Relaxed structures: NbNi3

A uniaxial stress strained NbNi3 along [100]. Positive strain is tensile. The atoms and the rest of the lattice relaxed, so that the only stress is the imposed one.

NbNi3 (Pmmn), relaxed in optB88-vdW (VASP):
{"group": "Pmmn", "origin": 2, "cell": {"a": 4.252, "b": 5.103, "c": 4.546}, "sites": [["Nb", "2a", 0.25, 0.25, 0.1515], ["Ni", "2b", 0.25, 0.75, 0.1811], ["Ni", "4e", 0.25, 0.0004, 0.6593]]}

NbNi3 (Pmmn), relaxed in SG4 (VASP):
{"group": "Pmmn", "origin": 2, "cell": {"a": 4.197, "b": 5.048, "c": 4.496}, "sites": [["Nb", "2a", 0.25, 0.25, 0.1515], ["Ni", "2b", 0.25, 0.75, 0.1826], ["Ni", "4e", 0.25, 0.0008, 0.6589]]}

NbNi3 (Pmmn), -1% uniaxial strain along [100], relaxed in r2SCAN (our DFT code):
{"group": "Pmmn", "origin": 2, "cell": {"a": 4.173, "b": 5.075, "c": 4.528}, "sites": [["Nb", "2a", 0.25, 0.25, 0.1507], ["Ni", "2b", 0.25, 0.75, 0.1843], ["Ni", "4e", 0.25, 0.0016, 0.6581]]}

NbNi3 (Pmmn), -1% uniaxial strain along [100], relaxed in PBEsol (our DFT code):
{"group": "Pmmn", "origin": 2, "cell": {"a": 4.154, "b": 5.058, "c": 4.512}, "sites": [["Nb", "2a", 0.25, 0.25, 0.1514], ["Ni", "2b", 0.25, 0.75, 0.1837], ["Ni", "4e", 0.25, 0.0015, 0.6587]]}

NbNi3 (Pmmn), -1% uniaxial strain along [100], relaxed in SG4 (VASP):
{"group": "Pmmn", "origin": 2, "cell": {"a": 4.155, "b": 5.058, "c": 4.513}, "sites": [["Nb", "2a", 0.25, 0.25, 0.1513], ["Ni", "2b", 0.25, 0.75, 0.1835], ["Ni", "4e", 0.25, 0.0014, 0.6585]]}

NbNi3 (Pmmn), -1% uniaxial strain along [100], relaxed in r2SCAN+rVV10 (our DFT code):
{"group": "Pmmn", "origin": 2, "cell": {"a": 4.16, "b": 5.058, "c": 4.515}, "sites": [["Nb", "2a", 0.25, 0.25, 0.1508], ["Ni", "2b", 0.25, 0.75, 0.1845], ["Ni", "4e", 0.25, 0.0016, 0.6579]]}

NbNi3 (Pmmn), -1% uniaxial strain along [100], relaxed in HSE06 (our DFT code):
{"group": "Pmmn", "origin": 2, "cell": {"a": 4.187, "b": 5.034, "c": 4.513}, "sites": [["Nb", "2a", 0.25, 0.25, 0.1502], ["Ni", "2b", 0.25, 0.75, 0.1772], ["Ni", "4e", 0.25, 0.0007, 0.6585]]}

NbNi3 (Pmmn), -2% uniaxial strain along [100], relaxed in r2SCAN (our DFT code):
{"group": "Pmmn", "origin": 2, "cell": {"a": 4.131, "b": 5.086, "c": 4.546}, "sites": [["Nb", "2a", 0.25, 0.25, 0.1505], ["Ni", "2b", 0.25, 0.75, 0.1852], ["Ni", "4e", 0.25, 0.0022, 0.6577]]}

NbNi3 (Pmmn), -2% uniaxial strain along [100], relaxed in PBEsol (our DFT code):
{"group": "Pmmn", "origin": 2, "cell": {"a": 4.112, "b": 5.069, "c": 4.529}, "sites": [["Nb", "2a", 0.25, 0.25, 0.1511], ["Ni", "2b", 0.25, 0.75, 0.1846], ["Ni", "4e", 0.25, 0.0021, 0.6582]]}

NbNi3 (Pmmn), -2% uniaxial strain along [100], relaxed in SG4 (VASP):
{"group": "Pmmn", "origin": 2, "cell": {"a": 4.113, "b": 5.07, "c": 4.53}, "sites": [["Nb", "2a", 0.25, 0.25, 0.1511], ["Ni", "2b", 0.25, 0.75, 0.1844], ["Ni", "4e", 0.25, 0.0021, 0.6581]]}

NbNi3 (Pmmn), -2% uniaxial strain along [100], relaxed in r2SCAN+rVV10 (our DFT code):
{"group": "Pmmn", "origin": 2, "cell": {"a": 4.118, "b": 5.07, "c": 4.532}, "sites": [["Nb", "2a", 0.25, 0.25, 0.1506], ["Ni", "2b", 0.25, 0.75, 0.1854], ["Ni", "4e", 0.25, 0.0023, 0.6575]]}

NbNi3 (Pmmn), -2% uniaxial strain along [100], relaxed in HSE06 (our DFT code):
{"group": "Pmmn", "origin": 2, "cell": {"a": 4.144, "b": 5.045, "c": 4.529}, "sites": [["Nb", "2a", 0.25, 0.25, 0.1503], ["Ni", "2b", 0.25, 0.75, 0.1777], ["Ni", "4e", 0.25, 0.0012, 0.6582]]}

NbNi3 (Pmmn), -3% uniaxial strain along [100], relaxed in r2SCAN (our DFT code):
{"group": "Pmmn", "origin": 2, "cell": {"a": 4.089, "b": 5.099, "c": 4.564}, "sites": [["Nb", "2a", 0.25, 0.25, 0.1502], ["Ni", "2b", 0.25, 0.75, 0.1861], ["Ni", "4e", 0.25, 0.0028, 0.6572]]}

NbNi3 (Pmmn), -3% uniaxial strain along [100], relaxed in PBEsol (our DFT code):
{"group": "Pmmn", "origin": 2, "cell": {"a": 4.07, "b": 5.081, "c": 4.548}, "sites": [["Nb", "2a", 0.25, 0.25, 0.1508], ["Ni", "2b", 0.25, 0.75, 0.1856], ["Ni", "4e", 0.25, 0.0028, 0.6577]]}

NbNi3 (Pmmn), -3% uniaxial strain along [100], relaxed in optB88-vdW (VASP):
{"group": "Pmmn", "origin": 2, "cell": {"a": 4.124, "b": 5.137, "c": 4.6}, "sites": [["Nb", "2a", 0.25, 0.25, 0.1509], ["Ni", "2b", 0.25, 0.75, 0.1835], ["Ni", "4e", 0.25, 0.0024, 0.658]]}

NbNi3 (Pmmn), -3% uniaxial strain along [100], relaxed in SG4 (VASP):
{"group": "Pmmn", "origin": 2, "cell": {"a": 4.071, "b": 5.082, "c": 4.548}, "sites": [["Nb", "2a", 0.25, 0.25, 0.1507], ["Ni", "2b", 0.25, 0.75, 0.1853], ["Ni", "4e", 0.25, 0.0027, 0.6576]]}

NbNi3 (Pmmn), -3% uniaxial strain along [100], relaxed in r2SCAN+rVV10 (our DFT code):
{"group": "Pmmn", "origin": 2, "cell": {"a": 4.076, "b": 5.082, "c": 4.551}, "sites": [["Nb", "2a", 0.25, 0.25, 0.1503], ["Ni", "2b", 0.25, 0.75, 0.1864], ["Ni", "4e", 0.25, 0.0029, 0.6571]]}

NbNi3 (Pmmn), -3% uniaxial strain along [100], relaxed in HSE06 (our DFT code):
{"group": "Pmmn", "origin": 2, "cell": {"a": 4.102, "b": 5.057, "c": 4.547}, "sites": [["Nb", "2a", 0.25, 0.25, 0.1504], ["Ni", "2b", 0.25, 0.75, 0.1783], ["Ni", "4e", 0.25, 0.0017, 0.6578]]}

NbNi3 (Pmmn), -3% uniaxial strain along [100], other dimensions held, relaxed in r2SCAN (our DFT code):
{"group": "Pmmn", "origin": 2, "cell": {"a": 4.089, "b": 5.064, "c": 4.512}, "sites": [["Nb", "2a", 0.25, 0.25, 0.151], ["Ni", "2b", 0.25, 0.75, 0.1857], ["Ni", "4e", 0.25, 0.0024, 0.6577]]}

NbNi3 (Pmmn), -3% uniaxial strain along [100], other dimensions held, relaxed in PBEsol (our DFT code):
{"group": "Pmmn", "origin": 2, "cell": {"a": 4.07, "b": 5.047, "c": 4.496}, "sites": [["Nb", "2a", 0.25, 0.25, 0.1516], ["Ni", "2b", 0.25, 0.75, 0.1852], ["Ni", "4e", 0.25, 0.0023, 0.6582]]}

NbNi3 (Pmmn), -3% uniaxial strain along [100], other dimensions held, relaxed in SG4 (VASP):
{"group": "Pmmn", "origin": 2, "cell": {"a": 4.071, "b": 5.048, "c": 4.496}, "sites": [["Nb", "2a", 0.25, 0.25, 0.1516], ["Ni", "2b", 0.25, 0.75, 0.1849], ["Ni", "4e", 0.25, 0.0022, 0.6581]]}

NbNi3 (Pmmn), -3% uniaxial strain along [100], other dimensions held, relaxed in r2SCAN+rVV10 (our DFT code):
{"group": "Pmmn", "origin": 2, "cell": {"a": 4.076, "b": 5.048, "c": 4.499}, "sites": [["Nb", "2a", 0.25, 0.25, 0.1511], ["Ni", "2b", 0.25, 0.75, 0.1859], ["Ni", "4e", 0.25, 0.0024, 0.6576]]}

NbNi3 (Pmmn), -3% uniaxial strain along [100], other dimensions held, relaxed in HSE06 (our DFT code):
{"group": "Pmmn", "origin": 2, "cell": {"a": 4.102, "b": 5.023, "c": 4.497}, "sites": [["Nb", "2a", 0.25, 0.25, 0.1509], ["Ni", "2b", 0.25, 0.75, 0.1786], ["Ni", "4e", 0.25, 0.0013, 0.658]]}
